Relaxed structures: NdCo2Cd

In NdCo2Cd, every Co atom was replaced by Rh or Ir. Each began in the structure of NdCo2Cd, and the atoms and the lattice relaxed within its symmetry.

NdCo2Cd (Pmma), spin-polarized, relaxed in PBEsol (VASP):
{"group": "Pmma", "cell": {"a": 4.97, "b": 3.976, "c": 7.238}, "sites": [["Cd", "2f", 0.25, 0.5, 0.3431], ["Co", "2b", 0, 0.5, 0], ["Co", "2e", 0.25, 0, 0.0718], ["Nd", "2e", 0.25, 0, 0.7089]]}

NdCo2Cd (Pmma), spin-polarized, relaxed in r2SCAN (VASP) (doubtful):
{"group": "Pmma", "cell": {"a": 5.08, "b": 3.978, "c": 7.47}, "sites": [["Cd", "2f", 0.25, 0.5, 0.3443], ["Co", "2b", 0, 0.5, 0], ["Co", "2e", 0.25, 0, 0.0717], ["Nd", "2e", 0.25, 0, 0.7022]]}

NdRh2Cd (Pmma), relaxed in r2SCAN (VASP):
{"group": "Pmma", "cell": {"a": 5.322, "b": 4.37, "c": 7.082}, "sites": [["Cd", "2f", 0.25, 0.5, 0.359], ["Nd", "2e", 0.25, 0, 0.7254], ["Rh", "2b", 0, 0.5, 0], ["Rh", "2e", 0.25, 0, 0.1217]]}

NdIr2Cd (Pmma), relaxed in r2SCAN (VASP):
{"group": "Pmma", "cell": {"a": 5.31, "b": 4.362, "c": 7.228}, "sites": [["Cd", "2f", 0.25, 0.5, 0.3601], ["Ir", "2b", 0, 0.5, 0], ["Ir", "2e", 0.25, 0, 0.117], ["Nd", "2e", 0.25, 0, 0.7158]]}

NdIr2Cd (Pmma), held on the lattice of NdCo2Cd, relaxed in PBEsol (VASP):
{"group": "Pmma", "cell": {"a": 4.97, "b": 3.976, "c": 7.237}, "sites": [["Cd", "2f", 0.25, 0.5, 0.3848], ["Ir", "2b", 0, 0.5, 0], ["Ir", "2e", 0.25, 0, 0.1344], ["Nd", "2e", 0.25, 0, 0.7046]]}

NdIr2Cd (Pmma), held on the lattice of NdCo2Cd, relaxed in r2SCAN (VASP):
{"group": "Pmma", "cell": {"a": 5.08, "b": 3.978, "c": 7.471}, "sites": [["Cd", "2f", 0.25, 0.5, 0.386], ["Ir", "2b", 0, 0.5, 0], ["Ir", "2e", 0.25, 0, 0.1355], ["Nd", "2e", 0.25, 0, 0.713]]}
